Co2NiPtAl4 (Pmm2)

This crystal was built from Co2NiCuAl4 (Pmm2; itself made from NiAl by substitution) by replacing Cu by Pt.

Our DFT code relaxed the cell in PBEsol, with our DFT code's soft PAW datasets, plane waves to 420 eV, Gaussian smearing of 0.1 eV. A copy was also relaxed with the hybrid HSE06 (our DFT code) and the machine-learned potential MACE-MPA-0.

Computing times, on virtual CPUs of a shared AMD EPYC server
Method | k-points | One run
PBEsol (our DFT code) | 12×9×4 | 1.8 min on 1 CPU
r2SCAN (our DFT code) | 12×9×4 | 2 min on 1 CPU
HSE06 (our DFT code) | 10×7×3 | 94 s on 6 CPUs
HISS (our DFT code) | 10×7×3 | 79 s on 6 CPUs
MACE-MPA-0 | n/a | under 1 s on 1 CPU
One run is the wall time to compute the 8-atom cell from scratch, at fixed geometry with those k-points, plus any analysis of its bands, orbitals and charges, which differs between methods.

HSE06 tends to make a metal's bands too wide and its moments too large, so a GGA is often nearer to measurement. Bulk Co2NiPtAl4 was computed with parallel spins. At its relaxed geometry under PBEsol, one antiparallel start ends within 15 meV per magnetic atom, so the true order is left open.

Property | PBEsol | HSE06 | MACE-MPA-0
Formation energy (eV/atom) | −0.680 | n/a | −0.684
Spin moment per atom (μB) | 0.14 | 0.27 | n/a
Volume per atom (Å³) | 12.25 | n/a | 12.53
Bulk modulus (GPa) | 185 | n/a | 185

It has no band gap in PBEsol. It has none in HSE06 or HISS either. OFR2 in the program VASP has no result, as it failed a test of convergence. The force field EAM has no result, as it relaxes the crystal to another structure.

At 0 K, PBEsol finds no imaginary vibration at the zone centre.

The crystal is orthorhombic (Pmm2). Its primitive cell in JSON:
{"lattice_angstrom": [[2.9657, 0.0, 0.0], [0.0, 4.0712, 0.0], [0.0, 0.0, 8.1163]], "species": ["Al", "Al", "Al", "Al", "Co", "Co", "Ni", "Pt"], "fractional": [[0.5, 0.0, 0.2646], [0.5, 0.5, 0.4974], [0.5, 0.0, 0.7351], [0.5, 0.5, 0.0039], [0.0, 0.5, 0.2507], [0.0, 0.0, 0.5001], [0.0, 0.5, 0.7487], [0.0, 0.0, 0.9994]]}